Relaxed structures: TiFe2

The amount of Mn in TiFe2 was varied, by putting it in place of one Ti atom in cells of 36 and 12 atoms. In each cell the atoms and the lattice relaxed.

TiFe2 (P63/mmc), spin-polarized, relaxed in PBEsol (GPAW):
{"group": "P6_3/mmc", "cell": {"a": 4.657, "c": 7.648}, "sites": [["Fe", "2a", 0, 0, 0], ["Fe", "6h", 0.1709, 0.3418, 0.75], ["Ti", "4f", "1/3", "2/3", 0.065]]}

TiFe2 (P63/mmc), spin-polarized, relaxed in SCAN (VASP) (doubtful):
{"group": "P6_3/mmc", "cell": {"a": 4.809, "c": 7.792}, "sites": [["Fe", "2a", 0, 0, 0], ["Fe", "6h", 0.169, 0.338, 0.75], ["Ti", "4f", "1/3", "2/3", 0.0603]]}

Mn substituting for Ti in TiFe2 (P63/mmc), 8.33% Mn, spin-polarized, relaxed in PBEsol (GPAW):
{"group": "P31m", "cell": {"a": 8.064, "c": 7.636}, "sites": [["Fe", "3c", 0, 0.4969, 0.75], ["Fe", "3c", 0, 0.6658, 0.9997], ["Fe", "3c", 0, 0.6668, 0.4992], ["Fe", "3c", 0, 0.8378, 0.2507], ["Fe", "6d", 0.1623, 0.333, 0.7502], ["Fe", "6d", 0.1703, 0.6656, 0.2494], ["Mn", "1a", 0, 0, 0.9391], ["Ti", "1a", 0, 0, 0.5771], ["Ti", "2b", "1/3", "2/3", 0.5657], ["Ti", "2b", "1/3", "2/3", 0.9367], ["Ti", "3c", 0, 0.3246, 0.0606], ["Ti", "3c", 0, 0.3324, 0.4338]]}

Mn substituting for Ti in TiFe2 (P63/mmc), 25% Mn, spin-polarized, relaxed in PBEsol (GPAW):
12
Lattice="4.6623 0 0 -2.3312 4.0377 0 0 0 7.61" pbc="T T T"
Fe 0 0 0.005
Ti 0 2.692 0.409
Fe 1.198 0.692 1.893
Fe 3.464 0.692 1.893
Fe 2.331 2.654 1.893
Ti 0 2.692 3.302
Fe 0 0 3.772
Ti 2.331 1.346 4.391
Fe 0 1.367 5.706
Fe -1.147 3.354 5.706
Fe 1.147 3.354 5.706
Mn 2.331 1.346 7.178

Mn substituting for Ti in TiFe2 (P63/mmc), 25% Mn, spin-polarized, relaxed in SCAN (VASP) (doubtful):
12
Lattice="4.786 0 0 -2.393 4.1448 0 0 0 7.7844" pbc="T T T"
Ti 0 2.763 0.425
Fe 1.219 0.704 1.941
Fe 3.567 0.704 1.941
Fe 2.393 2.737 1.941
Ti 0 2.763 3.424
Fe 0 0 3.884
Ti 2.393 1.382 4.444
Fe 0 1.399 5.837
Fe -1.181 3.445 5.837
Fe 1.181 3.445 5.837
Mn 2.393 1.382 7.306
Fe 0 0 7.78
